KLaHf2Se6 (P4/mmm)

This crystal was built from KLaRu2O6 (P4/mmm; itself made from SrRuO3 by substitution) by replacing O by Se, then replacing Ru by Hf.

Structure relaxed by PBE in the program VASP. Also run on that structure: r2SCAN (GPAW). Relaxed separately: the machine-learned potential SevenNet-l3i5.

Computing times, on virtual CPUs of a shared server
Method | k-points | One run
PBE (VASP) | 7×7×3 | not given
r2SCAN (GPAW) | 7×7×3 | 8.7 min on 4 CPUs
SevenNet-l3i5 | n/a | under 1 s on 1 CPU
One run is the wall time to compute the 10-atom cell from scratch, at fixed geometry with those k-points, plus any analysis of its bands, orbitals and charges, which differs between methods.

A machine-learned potential finds that this structure, once disturbed, distorts and gains at least 132 meV per atom.

The crystal is tetragonal (P4/mmm). Its primitive cell in JSON:
{"lattice_angstrom": [[0.0, 5.2096, 0.0], [0.0, 0.0, 5.2096], [10.3627, 0.0, 0.0]], "species": ["Se", "Se", "Se", "Se", "Se", "Se", "K", "Hf", "Hf", "La"], "fractional": [[0.0, 0.0, 0.0], [0.0, 0.5, 0.7143], [0.5, 0.0, 0.7143], [0.0, 0.0, 0.5], [0.0, 0.5, 0.2857], [0.5, 0.0, 0.2857], [0.5, 0.5, 0.0], [0.0, 0.0, 0.7502], [0.0, 0.0, 0.2498], [0.5, 0.5, 0.5]]}

Band gap (eV): PBE gives 0.16, r2SCAN gives 0.45
Formation energy (eV/atom): PBE gives −1.350, SevenNet-l3i5 gives −1.364
Volume per atom (Å³): PBE gives 28.12, SevenNet-l3i5 gives 28.18
Bulk modulus (GPa): SevenNet-l3i5 gives 64

At 0 K, SevenNet-l3i5 finds it unstable, with imaginary vibration at the zone centre (down to 68i cm⁻¹).